Relaxed structures: HgZn2SeTe2

One point defect at a time was put into HgZn2SeTe2: Hg-on-Zn antisite (site 4 of 4); Hg vacancy (next to 4 Te); Cu interstitial. The perfect cell has 36 atoms. Its lattice was held, and the atoms relaxed.

HgZn2SeTe2 (P3m1), relaxed in r2SCAN+SOC:
{"group": "P3m1", "cell": {"a": 4.325, "c": 21.249}, "sites": [["Hg", "1a", 0, 0, 0.7651], ["Hg", "1b", "1/3", "2/3", 0.409], ["Se", "1b", "1/3", "2/3", 0.8088], ["Se", "1c", "2/3", "1/3", 0.955], ["Te", "1a", 0, 0, 0.1125], ["Te", "1a", 0, 0, 0.6323], ["Te", "1b", "1/3", "2/3", 0.2784], ["Te", "1c", "2/3", "1/3", 0.4669], ["Zn", "1a", 0, 0, 0.2365], ["Zn", "1b", "1/3", "2/3", 0.9238], ["Zn", "1c", "2/3", "1/3", 0.0701], ["Zn", "1c", "2/3", "1/3", 0.5915]]}

A neutral Hg-on-Zn antisite (site 4 of 4) in HgZn2SeTe2 (P3m1), 36-atom cell, relaxed in r2SCAN:
{"group": "P31m", "cell": {"a": 7.5, "c": 21.251}, "sites": [["Hg", "1a", 0, 0, 0.4097], ["Hg", "1a", 0, 0, 0.9252], ["Hg", "2b", "1/3", "2/3", 0.4088], ["Hg", "3c", 0, 0.6611, 0.7624], ["Se", "1a", 0, 0, 0.8007], ["Se", "2b", "1/3", "2/3", 0.8094], ["Se", "3c", 0, 0.3538, 0.9581], ["Te", "1a", 0, 0, 0.2791], ["Te", "2b", "1/3", "2/3", 0.278], ["Te", "3c", 0, 0.3337, 0.4664], ["Te", "3c", 0, 0.6657, 0.6301], ["Te", "3c", 0, 0.6695, 0.1139], ["Zn", "2b", "1/3", "2/3", 0.9245], ["Zn", "3c", 0, 0.3329, 0.59], ["Zn", "3c", 0, 0.337, 0.0727], ["Zn", "3c", 0, 0.6678, 0.2376]]}

A neutral Hg-on-Zn antisite (site 4 of 4) in HgZn2SeTe2 (P3m1), 36-atom cell, relaxed in PBEsol:
{"group": "P31m", "cell": {"a": 7.442, "c": 21.099}, "sites": [["Hg", "1a", 0, 0, 0.0742], ["Hg", "1a", 0, 0, 0.5905], ["Hg", "2b", "1/3", "2/3", 0.5914], ["Hg", "3c", 0, 0.6619, 0.2369], ["Se", "1a", 0, 0, 0.199], ["Se", "2b", "1/3", "2/3", 0.191], ["Se", "3c", 0, 0.3529, 0.0423], ["Te", "1a", 0, 0, 0.721], ["Te", "2b", "1/3", "2/3", 0.722], ["Te", "3c", 0, 0.3338, 0.5337], ["Te", "3c", 0, 0.6657, 0.3697], ["Te", "3c", 0, 0.6695, 0.8862], ["Zn", "2b", "1/3", "2/3", 0.0754], ["Zn", "3c", 0, 0.3328, 0.4096], ["Zn", "3c", 0, 0.3369, 0.9275], ["Zn", "3c", 0, 0.6677, 0.7626]]}

A neutral Hg-on-Zn antisite (site 4 of 4) in HgZn2SeTe2 (P3m1), 36-atom cell, relaxed in r2SCAN+SOC:
{"group": "P31m", "cell": {"a": 7.492, "c": 21.249}, "sites": [["Hg", "1a", 0, 0, 0.4096], ["Hg", "1a", 0, 0, 0.9255], ["Hg", "2b", "1/3", "2/3", 0.4087], ["Hg", "3c", 0, 0.3379, 0.7633], ["Se", "1a", 0, 0, 0.801], ["Se", "2b", "1/3", "2/3", 0.8088], ["Se", "3c", 0, 0.6469, 0.9576], ["Te", "1a", 0, 0, 0.2793], ["Te", "2b", "1/3", "2/3", 0.2784], ["Te", "3c", 0, 0.3305, 0.1138], ["Te", "3c", 0, 0.3342, 0.6306], ["Te", "3c", 0, 0.6663, 0.4662], ["Zn", "2b", "1/3", "2/3", 0.9241], ["Zn", "3c", 0, 0.3323, 0.2374], ["Zn", "3c", 0, 0.663, 0.0722], ["Zn", "3c", 0, 0.6671, 0.5905]]}

A neutral Hg vacancy (next to 4 Te) in HgZn2SeTe2 (P3m1), 36-atom cell, relaxed in r2SCAN:
{"group": "P31m", "cell": {"a": 7.5, "c": 21.251}, "sites": [["Hg", "2b", "1/3", "2/3", 0.4179], ["Hg", "3c", 0, 0.6655, 0.761], ["Se", "1a", 0, 0, 0.8072], ["Se", "2b", "1/3", "2/3", 0.8081], ["Se", "3c", 0, 0.333, 0.956], ["Te", "1a", 0, 0, 0.2892], ["Te", "2b", "1/3", "2/3", 0.2819], ["Te", "3c", 0, 0.2837, 0.4611], ["Te", "3c", 0, 0.6641, 0.628], ["Te", "3c", 0, 0.6664, 0.1153], ["Zn", "1a", 0, 0, 0.9231], ["Zn", "2b", "1/3", "2/3", 0.9237], ["Zn", "3c", 0, 0.3313, 0.5841], ["Zn", "3c", 0, 0.3328, 0.0724], ["Zn", "3c", 0, 0.6783, 0.2414]]}

A neutral Hg vacancy (next to 4 Te) in HgZn2SeTe2 (P3m1), 36-atom cell, relaxed in PBEsol:
{"group": "P31m", "cell": {"a": 7.442, "c": 21.099}, "sites": [["Hg", "2b", "1/3", "2/3", 0.5809], ["Hg", "3c", 0, 0.6654, 0.2397], ["Se", "1a", 0, 0, 0.1936], ["Se", "2b", "1/3", "2/3", 0.1925], ["Se", "3c", 0, 0.333, 0.0439], ["Te", "1a", 0, 0, 0.7086], ["Te", "2b", "1/3", "2/3", 0.7172], ["Te", "3c", 0, 0.2782, 0.5401], ["Te", "3c", 0, 0.6636, 0.3727], ["Te", "3c", 0, 0.6666, 0.8838], ["Zn", "1a", 0, 0, 0.077], ["Zn", "2b", "1/3", "2/3", 0.0763], ["Zn", "3c", 0, 0.3306, 0.417], ["Zn", "3c", 0, 0.3329, 0.9271], ["Zn", "3c", 0, 0.6783, 0.7576]]}

A neutral Hg vacancy (next to 4 Te) in HgZn2SeTe2 (P3m1), 36-atom cell, relaxed in r2SCAN+SOC:
{"group": "P31m", "cell": {"a": 7.492, "c": 21.249}, "sites": [["Hg", "2b", "1/3", "2/3", 0.419], ["Hg", "3c", 0, 0.3343, 0.7607], ["Se", "1a", 0, 0, 0.8066], ["Se", "2b", "1/3", "2/3", 0.8074], ["Se", "3c", 0, 0.6669, 0.9558], ["Te", "1a", 0, 0, 0.2898], ["Te", "2b", "1/3", "2/3", 0.2828], ["Te", "3c", 0, 0.3335, 0.1156], ["Te", "3c", 0, 0.3351, 0.6281], ["Te", "3c", 0, 0.7133, 0.4609], ["Zn", "1a", 0, 0, 0.9226], ["Zn", "2b", "1/3", "2/3", 0.9232], ["Zn", "3c", 0, 0.3221, 0.2418], ["Zn", "3c", 0, 0.6671, 0.0722], ["Zn", "3c", 0, 0.6675, 0.584]]}

A neutral Cu interstitial in HgZn2SeTe2 (P3m1), 36-atom cell, relaxed in r2SCAN:
37
Lattice="6.4951 3.7499 0 0 7.4999 0 0 0 21.2507" pbc="T T T"
Zn 2.116 1.284 1.466
Zn 4.272 5.019 1.466
Zn 6.455 8.769 1.466
Te 6.446 3.774 2.329
Te 4.281 7.524 2.329
Te 2.116 3.774 2.361
Zn 6.448 3.775 4.942
Zn 4.283 7.524 4.942
Zn 2.117 3.775 4.988
Te 4.294 2.518 5.827
Te 2.118 6.287 5.827
Te 6.437 6.268 5.829
Hg 6.349 6.217 8.61
Hg 2.106 6.366 8.608
Hg 4.356 9.969 8.608
Te 2.108 1.373 9.951
Te 0.033 4.968 9.951
Te 4.182 4.966 9.954
Cu 2.102 3.766 11.163
Zn 2.125 1.347 12.616
Zn 0.018 4.995 12.616
Zn 4.231 4.995 12.617
Te 6.455 3.778 13.387
Te 4.289 7.529 13.387
Te 2.126 3.779 13.74
Hg 6.446 3.773 16.187
Hg 4.281 7.524 16.187
Hg 2.115 3.773 16.845
Se 6.38 6.236 17.213
Se 2.117 6.348 17.212
Se 4.346 9.987 17.212
Zn 4.321 2.501 19.67
Zn 2.116 6.32 19.67
Zn 6.406 6.251 19.67
Se 2.116 1.297 20.283
Se 4.261 5.012 20.284
Se 6.467 8.762 20.283

A neutral Cu interstitial in HgZn2SeTe2 (P3m1), 36-atom cell, relaxed in PBEsol:
37
Lattice="6.445 3.721 0 0 7.442 0 0 0 21.0988" pbc="T T T"
Zn 2.097 1.274 1.458
Zn 4.235 4.978 1.458
Zn 6.404 8.699 1.458
Te 6.394 3.744 2.314
Te 4.246 7.464 2.314
Te 2.097 3.743 2.351
Zn 6.399 3.747 4.91
Zn 4.251 7.467 4.91
Zn 2.102 3.746 4.962
Te 4.264 2.498 5.793
Te 2.102 6.242 5.793
Te 6.386 6.22 5.795
Hg 6.31 6.176 8.554
Hg 2.093 6.315 8.552
Hg 4.322 9.895 8.552
Te 2.095 1.367 9.877
Te 0.038 4.93 9.877
Te 4.152 4.93 9.874
Cu 2.095 3.742 11.099
Zn 2.112 1.351 12.526
Zn 0.033 4.952 12.526
Zn 4.192 4.953 12.52
Te 6.408 3.752 13.283
Te 4.26 7.472 13.283
Te 2.115 3.753 13.667
Hg 6.391 3.741 16.066
Hg 4.243 7.463 16.066
Hg 2.093 3.741 16.691
Se 6.324 6.184 17.082
Se 2.095 6.3 17.081
Se 4.31 9.906 17.081
Zn 4.279 2.483 19.532
Zn 6.359 6.204 19.532
Zn 2.097 6.263 19.532
Se 2.097 1.285 20.133
Se 4.225 4.972 20.133
Se 6.413 8.693 20.133

A neutral Cu interstitial in HgZn2SeTe2 (P3m1), 36-atom cell, relaxed in r2SCAN+SOC:
37
Lattice="6.4881 3.7459 0 0 7.4919 0 0 0 21.2487" pbc="T T T"
Zn 2.114 1.282 1.463
Zn 4.269 5.014 1.464
Zn 6.448 8.76 1.463
Te 6.44 3.77 2.334
Te 4.277 7.516 2.334
Te 2.114 3.77 2.362
Zn 2.115 3.77 4.991
Zn 6.441 3.772 4.951
Zn 4.279 7.517 4.951
Te 4.289 2.517 5.838
Te 2.116 6.28 5.838
Te 6.431 6.262 5.842
Hg 6.355 6.219 8.615
Hg 2.107 6.349 8.611
Hg 4.344 9.966 8.611
Te 2.11 1.367 9.945
Te 0.03 4.968 9.945
Te 4.186 4.966 9.948
Cu 2.102 3.763 11.163
Zn 2.119 1.345 12.614
Zn 0.016 4.987 12.614
Zn 4.222 4.987 12.614
Te 6.444 3.773 13.392
Te 4.281 7.519 13.392
Te 2.12 3.773 13.742
Hg 6.439 3.769 16.187
Hg 4.275 7.516 16.187
Hg 2.112 3.769 16.832
Se 6.375 6.23 17.2
Se 2.114 6.339 17.199
Se 4.338 9.977 17.199
Zn 4.314 2.499 19.661
Zn 6.401 6.245 19.661
Zn 2.113 6.311 19.661
Se 2.113 1.295 20.277
Se 4.257 5.007 20.278
Se 6.458 8.753 20.277
